Sn2Sb3As3 (Fmm2)

This crystal was built from SnSb3 (Pmm2) by replacing 50% of the Sb by As in an ordered pattern.

How was it computed?
We optimised the atoms and lattice with plane-wave r2SCAN in our DFT code, keeping the symmetry. We then ran WC (GPAW) on the result. For comparison we relaxed it with PBEsol (our DFT code) and the machine-learned potential PET-MAD-S 1.6.

Computing times, on virtual CPUs of a shared AMD EPYC server
Method | k-points | One run
r2SCAN (our DFT code) | 7×7×7 | 2.1 min on 1 CPU
PBEsol (our DFT code) | 7×7×7 | 81 s on 1 CPU
WC (GPAW) | 7×7×7 | not given
r2SCAN+SOC (our DFT code) | 7×7×7 | 3.2 min on 4 CPUs
HSE06 (our DFT code) | 6×6×6 | 2.8 min on 8 CPUs
PET-MAD-S 1.6 | n/a | under 1 s on 1 CPU
One run is the wall time to compute the 8-atom cell from scratch, at fixed geometry with those k-points, plus any analysis of its bands, orbitals and charges, which differs between methods.

A machine-learned potential finds that this structure, once disturbed, distorts and gains at least 6 meV per atom. The density of states is a broadened average over interpolated bands, and can be 20% or more from the value at the Fermi level itself.

Where are the atoms?
data_Sn2Sb3As3
_symmetry_space_group_name_H-M 'Fmm2'
_symmetry_Int_Tables_number 42
_cell_length_a 8.204
_cell_length_b 11.657
_cell_length_c 8.985
_cell_angle_alpha 90
_cell_angle_beta 90
_cell_angle_gamma 90
loop_
_atom_site_label
_atom_site_fract_x
_atom_site_fract_y
_atom_site_fract_z
Sn1 0.2639 0 0.2408
As1 0.25 0.25 0.1978
As2 0 0 0.9531
Sb1 0 0 0.4593
Sb2 0 0.2413 0.001

What does the calculation predict?
Method | Formation energy (eV/atom) | Volume per atom (Å³) | Density of states within 0.4 eV of E_F (states/eV per atom)
r2SCAN | 0.016 | 26.85 | 0.38
PBEsol | −0.009 | 25.48 | 0.43
PET-MAD-S 1.6 | 0.001 | 26.58 | n/a
WC | n/a | n/a | 0.43

It has no band gap in r2SCAN. It has none in HSE06 either.

What is known of its stability?
At 0 K, r2SCAN finds no imaginary vibration at the zone centre, though PBEsol finds almost no stiffness against one strain.